Trigonal CaZrS3 from first principles

The starting structure is that of Y2O3 (R-3c), with Y replaced by equal parts of Ca and Zr and O replaced by S in one ordered arrangement.

VASP relaxed the cell in PBE, with PBE PAW potentials (S, Ca_sv, Zr_sv), a 450 eV cutoff, Gaussian smearing of 0.02 eV. That geometry also served for the hybrid HSE06@PBE (GPAW). A copy was also relaxed with the machine-learned potential PET-MAD-S 1.6+D3(BJ).

Computing times, on virtual CPUs of a shared server
Method | k-points | One run
PBE (VASP) | 5×5×5 | not given
r2SCAN (GPAW) | 5×5×5 | 11 min on 4 CPUs
HSE06@PBE (GPAW) | 3×3×3 | 2.7 min on 4 CPUs
PET-MAD-S 1.6+D3(BJ) | n/a | under 1 s on 1 CPU
One run is the wall time to compute the 10-atom cell from scratch, at fixed geometry with those k-points, plus any analysis of its bands, orbitals and charges, which differs between methods.

The formation energy's elemental references include the S8 molecule.

data_CaZrS3
_symmetry_space_group_name_H-M 'R32'
_symmetry_Int_Tables_number 155
_cell_length_a 6.81
_cell_length_b 6.81
_cell_length_c 17.984
_cell_angle_alpha 90
_cell_angle_beta 90
_cell_angle_gamma 120
loop_
_atom_site_label
_atom_site_fract_x
_atom_site_fract_y
_atom_site_fract_z
S1 0 0.7168 0.5
S2 0 0.3372 0
Ca1 0 0 0.1
Zr1 0 0 0.4037

Ca has 6 S at 2.74 to 2.92 Å; Zr has 6 S at 2.59 Å.

Property | PBE | HSE06@PBE | PET-MAD-S 1.6+D3(BJ)
Band gap (eV) | 1.50 | 2.62 | n/a
Formation energy (eV/atom) | −1.713 | n/a | −2.086
Volume per atom (Å³) | 24.08 | n/a | 23.51
Bulk modulus (GPa) | 66 | n/a | 72
Shear modulus (GPa) | 25 | n/a | 27

In PBE the gap is direct; the valence edge is mainly S p; the conduction edge is mainly Zr d.

At 0 K, PBE finds no imaginary vibration at the zone centre.